Relaxed structures: Si2CGe

Shear strain was applied to Si2CGe between [010] and [001]. The strain is the decrease of the right angle between them, in hundredths of a radian. Indices refer to the conventional cell of the ordered crystal (Cm). Only the atoms relaxed in the strained cells.

Si2CGe (Cm), +1.2% shear strain between [010] and [001], relaxed in PBEsol (GPAW):
8
Lattice="-1.6965 0.9366 -5.6344 1.7079 0.957 -5.6344 -0.0373 -6.2098 0" pbc="T T T"
Si -0.028 -4.513 -9.413
C -0.001 0.05 -8.392
Si 0.004 0.082 -6.477
Ge -0.017 -2.125 -5.584
Si -0.005 -1.782 -3.257
Ge -0.035 -4.137 -2.863
Si -0.021 -4.538 -0.562
C -0.002 -0.169 -0.076

Si2CGe (Cm), +2.4% shear strain between [010] and [001], relaxed in PBEsol (GPAW):
8
Lattice="-1.6908 0.9264 -5.6344 1.7135 0.9672 -5.6344 -0.0745 -6.2098 0" pbc="T T T"
Si -0.055 -4.514 -9.413
C -0.001 0.05 -8.392
Si 0.009 0.082 -6.477
Ge -0.033 -2.124 -5.584
Si -0.01 -1.783 -3.257
Ge -0.069 -4.137 -2.863
Si -0.043 -4.538 -0.562
C -0.003 -0.169 -0.077

Si2CGe (Cm), +3.6% shear strain between [010] and [001], relaxed in PBEsol (GPAW):
8
Lattice="-1.6851 0.9162 -5.6344 1.7192 0.9774 -5.6344 -0.1118 -6.2098 0" pbc="T T T"
Si -0.086 -4.516 -9.414
C -0.001 0.05 -8.392
Si 0.014 0.083 -6.477
Ge -0.048 -2.123 -5.584
Si -0.014 -1.783 -3.256
Ge -0.107 -4.137 -2.862
Si -0.062 -4.539 -0.561
C -0.005 -0.169 -0.077
